Relaxed structures: Ti3CuAl2

In Ti3CuAl2, every Cu atom was replaced by Zn, Ru or Au. Each began in the structure of Ti3CuAl2, and the atoms and the lattice relaxed within its symmetry.

Ti3CuAl2 (P4/mmm), relaxed in LDA (GPAW):
{"group": "P4/mmm", "cell": {"a": 2.76, "c": 11.512}, "sites": [["Al", "2g", 0, 0, 0.326], ["Cu", "1a", 0, 0, 0], ["Ti", "1d", 0.5, 0.5, 0.5], ["Ti", "2h", 0.5, 0.5, 0.1545]]}

Ti3CuAl2 (P4/mmm), relaxed in optPBE-vdW (VASP):
{"group": "P4/mmm", "cell": {"a": 2.826, "c": 11.768}, "sites": [["Al", "2g", 0, 0, 0.3266], ["Cu", "1a", 0, 0, 0], ["Ti", "1d", 0.5, 0.5, 0.5], ["Ti", "2h", 0.5, 0.5, 0.1565]]}

Ti3CuAl2 (P4/mmm), relaxed in r2SCAN+SOC (our DFT code):
{"group": "P4/mmm", "cell": {"a": 2.806, "c": 11.701}, "sites": [["Al", "2g", 0, 0, 0.3261], ["Cu", "1a", 0, 0, 0], ["Ti", "1d", 0.5, 0.5, 0.5], ["Ti", "2h", 0.5, 0.5, 0.1551]]}

Ti3CuAl2 (P4/mmm), relaxed in HSE06 (our DFT code):
{"group": "P4/mmm", "cell": {"a": 2.803, "c": 11.766}, "sites": [["Al", "2g", 0, 0, 0.3264], ["Cu", "1a", 0, 0, 0], ["Ti", "1d", 0.5, 0.5, 0.5], ["Ti", "2h", 0.5, 0.5, 0.1564]]}

Ti3CuAl2 (P4/mmm), relaxed in HSE12 (our DFT code):
{"group": "P4/mmm", "cell": {"a": 2.797, "c": 11.781}, "sites": [["Al", "2g", 0, 0, 0.3265], ["Cu", "1a", 0, 0, 0], ["Ti", "1d", 0.5, 0.5, 0.5], ["Ti", "2h", 0.5, 0.5, 0.1568]]}

Ti3ZnAl2 (P4/mmm), relaxed in PBEsol (our DFT code):
{"group": "P4/mmm", "cell": {"a": 2.777, "c": 12.014}, "sites": [["Al", "2g", 0, 0, 0.3302], ["Ti", "1d", 0.5, 0.5, 0.5], ["Ti", "2h", 0.5, 0.5, 0.1623], ["Zn", "1a", 0, 0, 0]]}

Ti3ZnAl2 (P4/mmm), relaxed in LDA (GPAW):
{"group": "P4/mmm", "cell": {"a": 2.752, "c": 11.846}, "sites": [["Al", "2g", 0, 0, 0.3298], ["Ti", "1d", 0.5, 0.5, 0.5], ["Ti", "2h", 0.5, 0.5, 0.1613], ["Zn", "1a", 0, 0, 0]]}

Ti3ZnAl2 (P4/mmm), relaxed in r2SCAN+SOC (our DFT code):
{"group": "P4/mmm", "cell": {"a": 2.797, "c": 12.081}, "sites": [["Al", "2g", 0, 0, 0.3304], ["Ti", "1d", 0.5, 0.5, 0.5], ["Ti", "2h", 0.5, 0.5, 0.1626], ["Zn", "1a", 0, 0, 0]]}

Ti3ZnAl2 (P4/mmm), relaxed in HSE06 (our DFT code):
{"group": "P4/mmm", "cell": {"a": 2.778, "c": 12.311}, "sites": [["Al", "2g", 0, 0, 0.3324], ["Ti", "1d", 0.5, 0.5, 0.5], ["Ti", "2h", 0.5, 0.5, 0.1681], ["Zn", "1a", 0, 0, 0]]}

Ti3ZnAl2 (P4/mmm), relaxed in HSE12 (our DFT code):
{"group": "P4/mmm", "cell": {"a": 2.774, "c": 12.318}, "sites": [["Al", "2g", 0, 0, 0.3327], ["Ti", "1d", 0.5, 0.5, 0.5], ["Ti", "2h", 0.5, 0.5, 0.1688], ["Zn", "1a", 0, 0, 0]]}

Ti3RuAl2 (P4/mmm), relaxed in LDA (GPAW):
{"group": "P4/mmm", "cell": {"a": 2.95, "c": 10.332}, "sites": [["Al", "2g", 0, 0, 0.3238], ["Ru", "1a", 0, 0, 0], ["Ti", "1d", 0.5, 0.5, 0.5], ["Ti", "2h", 0.5, 0.5, 0.1469]]}

Ti3RuAl2 (P4/mmm), relaxed in HSE06 (our DFT code):
{"group": "P4/mmm", "cell": {"a": 2.955, "c": 10.757}, "sites": [["Al", "2g", 0, 0, 0.323], ["Ru", "1a", 0, 0, 0], ["Ti", "1d", 0.5, 0.5, 0.5], ["Ti", "2h", 0.5, 0.5, 0.1448]]}

Ti3AuAl2 (P4/mmm), relaxed in PBEsol (our DFT code):
{"group": "P4/mmm", "cell": {"a": 2.824, "c": 11.959}, "sites": [["Al", "2g", 0, 0, 0.3331], ["Au", "1a", 0, 0, 0], ["Ti", "1d", 0.5, 0.5, 0.5], ["Ti", "2h", 0.5, 0.5, 0.1699]]}

Ti3AuAl2 (P4/mmm), relaxed in LDA (GPAW):
{"group": "P4/mmm", "cell": {"a": 2.803, "c": 11.832}, "sites": [["Al", "2g", 0, 0, 0.3334], ["Au", "1a", 0, 0, 0], ["Ti", "1d", 0.5, 0.5, 0.5], ["Ti", "2h", 0.5, 0.5, 0.1705]]}

Ti3AuAl2 (P4/mmm), relaxed in optPBE-vdW (VASP):
{"group": "P4/mmm", "cell": {"a": 2.866, "c": 12.086}, "sites": [["Al", "2g", 0, 0, 0.3334], ["Au", "1a", 0, 0, 0], ["Ti", "1d", 0.5, 0.5, 0.5], ["Ti", "2h", 0.5, 0.5, 0.1712]]}

Ti3AuAl2 (P4/mmm), relaxed in HSE06 (our DFT code):
{"group": "P4/mmm", "cell": {"a": 2.825, "c": 12.166}, "sites": [["Al", "2g", 0, 0, 0.3329], ["Au", "1a", 0, 0, 0], ["Ti", "1d", 0.5, 0.5, 0.5], ["Ti", "2h", 0.5, 0.5, 0.1705]]}

Ti3AuAl2 (P4/mmm), relaxed in HSE12 (our DFT code):
{"group": "P4/mmm", "cell": {"a": 2.819, "c": 12.179}, "sites": [["Al", "2g", 0, 0, 0.3329], ["Au", "1a", 0, 0, 0], ["Ti", "1d", 0.5, 0.5, 0.5], ["Ti", "2h", 0.5, 0.5, 0.1706]]}

Ti3AuAl2 (P4/mmm), held on the lattice of Ti3CuAl2, relaxed in PBEsol (our DFT code):
{"group": "P4/mmm", "cell": {"a": 2.788, "c": 11.624}, "sites": [["Al", "2g", 0, 0, 0.334], ["Au", "1a", 0, 0, 0], ["Ti", "1d", 0.5, 0.5, 0.5], ["Ti", "2h", 0.5, 0.5, 0.1715]]}

Ti3AuAl2 (P4/mmm), held on the lattice of Ti3CuAl2, relaxed in LDA (GPAW):
{"group": "P4/mmm", "cell": {"a": 2.76, "c": 11.513}, "sites": [["Al", "2g", 0, 0, 0.3345], ["Au", "1a", 0, 0, 0], ["Ti", "1d", 0.5, 0.5, 0.5], ["Ti", "2h", 0.5, 0.5, 0.1725]]}

Ti3AuAl2 (P4/mmm), held on the lattice of Ti3CuAl2, relaxed in r2SCAN+SOC (our DFT code):
{"group": "P4/mmm", "cell": {"a": 2.806, "c": 11.699}, "sites": [["Al", "2g", 0, 0, 0.3337], ["Au", "1a", 0, 0, 0], ["Ti", "1d", 0.5, 0.5, 0.5], ["Ti", "2h", 0.5, 0.5, 0.1711]]}

Ti3AuAl2 (P4/mmm), held on the lattice of Ti3CuAl2, relaxed in HSE06 (our DFT code):
{"group": "P4/mmm", "cell": {"a": 2.803, "c": 11.763}, "sites": [["Al", "2g", 0, 0, 0.3338], ["Au", "1a", 0, 0, 0], ["Ti", "1d", 0.5, 0.5, 0.5], ["Ti", "2h", 0.5, 0.5, 0.1722]]}

Ti3AuAl2 (P4/mmm), held on the lattice of Ti3CuAl2, relaxed in HSE12 (our DFT code):
{"group": "P4/mmm", "cell": {"a": 2.797, "c": 11.783}, "sites": [["Al", "2g", 0, 0, 0.3339], ["Au", "1a", 0, 0, 0], ["Ti", "1d", 0.5, 0.5, 0.5], ["Ti", "2h", 0.5, 0.5, 0.1725]]}
